Relaxed structures: LiAgCl2

In LiAgCl2, every Li atom was replaced by Na, K or Cu. Each began in the structure of LiAgCl2, and the atoms and the lattice relaxed within its symmetry.

LiAgCl2 (P-4m2), relaxed in AM05 (VASP):
{"group": "P-4m2", "cell": {"a": 4.067, "c": 5.669}, "sites": [["Ag", "1c", 0.5, 0.5, 0.5], ["Cl", "2g", 0, 0.5, 0.2263], ["Li", "1a", 0, 0, 0]]}

LiAgCl2 (P-4m2), relaxed in r2SCAN (VASP):
{"group": "P-4m2", "cell": {"a": 3.993, "c": 5.832}, "sites": [["Ag", "1c", 0.5, 0.5, 0.5], ["Cl", "2g", 0, 0.5, 0.2183], ["Li", "1a", 0, 0, 0]]}

KAgCl2 (P-4m2), unstable to distortion according to a learned potential, relaxed in PBEsol (our DFT code):
{"group": "P-4m2", "cell": {"a": 5.144, "c": 3.93}, "sites": [["Ag", "1c", 0.5, 0.5, 0.5], ["Cl", "2g", 0, 0.5, 0.4736], ["K", "1a", 0, 0, 0]]}

CuAgCl2 (P-4m2), relaxed in AM05 (VASP):
{"group": "P-4m2", "cell": {"a": 3.864, "c": 5.911}, "sites": [["Ag", "1c", 0.5, 0.5, 0.5], ["Cl", "2g", 0, 0.5, 0.2142], ["Cu", "1a", 0, 0, 0]]}

CuAgCl2 (P-4m2), relaxed in r2SCAN (VASP):
{"group": "P-4m2", "cell": {"a": 3.833, "c": 6.118}, "sites": [["Ag", "1c", 0.5, 0.5, 0.5], ["Cl", "2g", 0, 0.5, 0.2138], ["Cu", "1a", 0, 0, 0]]}
